Relaxed structures: Mg

One point defect at a time was put into pure Mg: Mg vacancy; N interstitial; H interstitial. The perfect cell has 36 atoms. Its lattice was held, and the atoms relaxed.

A neutral Mg vacancy in Mg (P63/mmc), 36-atom cell, relaxed in PBE (VASP):
{"group": "P-6m2", "cell": {"a": 9.597, "c": 10.329}, "sites": [["Mg", "1b", 0, 0, 0.5], ["Mg", "1c", "1/3", "2/3", 0], ["Mg", "1d", "1/3", "2/3", 0.5], ["Mg", "1e", "2/3", "1/3", 0], ["Mg", "1f", "2/3", "1/3", 0.5], ["Mg", "6l", 0.332, 0.0004, 0], ["Mg", "6m", 0.0005, 0.334, 0.5], ["Mg", "6n", 0.1101, 0.2201, 0.2479], ["Mg", "6n", 0.1108, 0.5554, 0.2503], ["Mg", "6n", 0.4441, 0.222, 0.2502]]}

A neutral N interstitial in Mg (P63/mmc), 36-atom cell, relaxed in r2SCAN (VASP):
{"group": "P-3m1", "cell": {"a": 9.522, "c": 10.284}, "sites": [["Mg", "6i", 0.1061, 0.2122, 0.88], ["Mg", "6i", 0.1101, 0.555, 0.8765], ["Mg", "6i", 0.1111, 0.5555, 0.3779], ["Mg", "6i", 0.1115, 0.223, 0.3756], ["Mg", "6i", 0.2221, 0.4442, 0.6274], ["Mg", "6i", 0.2247, 0.4493, 0.1297], ["N", "1a", 0, 0, 0]]}

A neutral N interstitial in Mg (P63/mmc), 36-atom cell, relaxed in PBE (VASP):
{"group": "P-3m1", "cell": {"a": 9.597, "c": 10.329}, "sites": [["Mg", "6i", 0.1064, 0.2128, 0.8792], ["Mg", "6i", 0.1101, 0.5551, 0.8765], ["Mg", "6i", 0.1114, 0.5557, 0.3779], ["Mg", "6i", 0.1115, 0.2229, 0.3756], ["Mg", "6i", 0.2221, 0.4442, 0.6271], ["Mg", "6i", 0.2246, 0.4493, 0.1295], ["N", "1a", 0, 0, 0]]}

A neutral H interstitial in Mg (P63/mmc), 36-atom cell, relaxed in PBE (VASP):
{"group": "P3m1", "cell": {"a": 9.597, "c": 10.329}, "sites": [["H", "1b", "1/3", "2/3", 0.1764], ["Mg", "1a", 0, 0, 0.3733], ["Mg", "1a", 0, 0, 0.8744], ["Mg", "1b", "1/3", "2/3", 0.3743], ["Mg", "1b", "1/3", "2/3", 0.867], ["Mg", "1c", "2/3", "1/3", 0.3748], ["Mg", "1c", "2/3", "1/3", 0.8736], ["Mg", "3d", 0.2182, 0.4365, 0.1222], ["Mg", "3d", 0.2216, 0.1108, 0.6237], ["Mg", "3d", 0.2218, 0.4436, 0.6225], ["Mg", "3d", 0.223, 0.1115, 0.1239], ["Mg", "3d", 0.5556, 0.1112, 0.6245], ["Mg", "3d", 0.5559, 0.1119, 0.1242], ["Mg", "6e", 0.0002, 0.3337, 0.8738], ["Mg", "6e", 0.3336, 0.001, 0.3742]]}
